Tb2Fe9Ni3As7 (P-6)

The starting structure is that of Ce2Fe12P7 (P-6), with Ce replaced by Tb, the Fe on one of its sites replaced by Ni, and P replaced by As.

VASP relaxed the atoms and the lattice in PBE, with PBE PAW potentials (Fe_pv, Ni_pv, As, Tb_3), a 520 eV cutoff, Gaussian smearing of 0.1 eV and 3×3×7 k-points along the computed cell's own vectors. The spins are collinear and spin–orbit coupling is left out, so no moment has an orbital part. An atom's moment is the part within a sphere round it, so the atoms' moments needn't add up to the cell's. In a test, such moments on V to Ni lay typically 0.2 to 0.4 μB from measured ordered moments. In a test, a search of spin orders like the one below ended with antiparallel spins for three in four known antiferromagnets, and with parallel ones for seven in eight ferromagnets.

Computing times, on virtual CPUs of a shared Intel Xeon server
Method | k-points | Work | Runs | Total CPU time
PBE (VASP) | 3×3×7 | 1 cell of 21 atoms, relaxed | 6 | 17 h
A total includes any relaxation, mostly from another method's geometry, and further runs for band edges, spin states, other properties or references, whose cells and meshes can differ.

The 4f electrons of Tb are frozen in the core, as in Tb³⁺, so no computed moment includes theirs. By Hund's rules the free ion has 9 μB, from spin and orbit together, and a crystal's field can lower that. The PBE formation energy is against the pure elements, each relaxed by the same method, and has no fitted corrections. In a test on known compounds, such values lay typically 0.05 eV per atom from measured enthalpies, and over 0.18 in one case of ten. It doesn't show whether the crystal is stable against other compounds.

The crystal is hexagonal, P-6 (No. 174), with a = 9.399 Å, c = 3.769 Å. These and the sites are of the conventional cell, and the computed one has 21 atoms.

Element | Site | Position | Spin moment in PBE, without the 4f electrons of Tb (μB)
Fe | 3j | 0.0987, 0.3885, 0 | −0.26
Fe | 3k | 0.2397, 0.2849, 1/2 | −0.71
Fe | 3k | 0.5437, 0.1175, 1/2 | 2.21
Ni | 3j | 0.3876, 0.2111, 0 | 0.10
As | 3j | 0.0786, 0.6265, 0 | 0.01
As | 3k | 0.2556, 0.0348, 1/2 | 0.00
As | 1e | 2/3, 1/3, 0 | −0.05
Tb | 1a | 0, 0, 0 | 0.01
Tb | 1d | 1/3, 2/3, 1/2 | −0.02

Property | Method and value
Net spin moment of the 21-atom cell, without the 4f electrons of Tb | PBE gives 3.77 μB
Formation energy | PBE gives −0.376 eV/atom
Volume | PBE gives 13.73 Å³ per atom

In PBE the state given has antiparallel spins that don't cancel, and no gap or one of under 0.1 eV. Its spins started with sizes of 3 μB on Fe and 1.5 μB on Ni. The crystal was first relaxed from a start with parallel spins, and two other patterns of signs were then tried at that geometry. The first state is the one given. The nearest other had antiparallel spins that don't cancel, with a net moment of 1.28 μB for this cell, and lay 13 meV per atom of Fe above it. An order that wasn't tried may lie lower. The relaxation kept the symmetry of the atoms and their starting spins. Any distortions of under 0.02 Å were then averaged out.